Relaxed structures: In2SeS

The amount of Zn in In2SeS was varied, by putting it in place of one In atom (next to 1 In and 3 S) in cells of 32 and 8 atoms. In each cell the atoms and the lattice relaxed.

Zn substituting for In (next to 1 In and 3 S) in In2SeS (P-6m2), 6.25% Zn, spin-polarized, relaxed in PBE+D3(BJ) (GPAW):
{"group": "P3m1", "cell": {"a": 7.892, "c": 15.985}, "sites": [["In", "1a", 0, 0, 0.07], ["In", "1b", "1/3", "2/3", 0.4143], ["In", "1b", "1/3", "2/3", 0.5878], ["In", "3d", 0.0019, 0.501, 0.0873], ["In", "3d", 0.002, 0.501, 0.9132], ["In", "3d", 0.3335, 0.1667, 0.5878], ["In", "3d", 0.3335, 0.1668, 0.4139], ["S", "1c", "2/3", "1/3", 0.1574], ["S", "1c", "2/3", "1/3", 0.8442], ["S", "3d", 0.1614, 0.3228, 0.8483], ["S", "3d", 0.1631, 0.3262, 0.1548], ["Se", "1a", 0, 0, 0.3317], ["Se", "1a", 0, 0, 0.67], ["Se", "3d", 0.0004, 0.5002, 0.6703], ["Se", "3d", 0.0007, 0.5003, 0.3314], ["Zn", "1a", 0, 0, 0.9039]]}

Zn substituting for In (next to 1 In and 3 S) in In2SeS (P-6m2), 25% Zn, relaxed in PBE+D3(BJ) (GPAW):
8
Lattice="3.9329 0 0 -1.9665 3.406 0 0 0 15.5418" pbc="T T T"
In 0 2.271 1.102
S 1.966 1.135 2.273
Se 0 2.271 5.117
In 0 0 6.451
In 0 0 9.227
Se 0 2.271 10.559
S 1.966 1.135 13.508
Zn 0 2.271 13.93
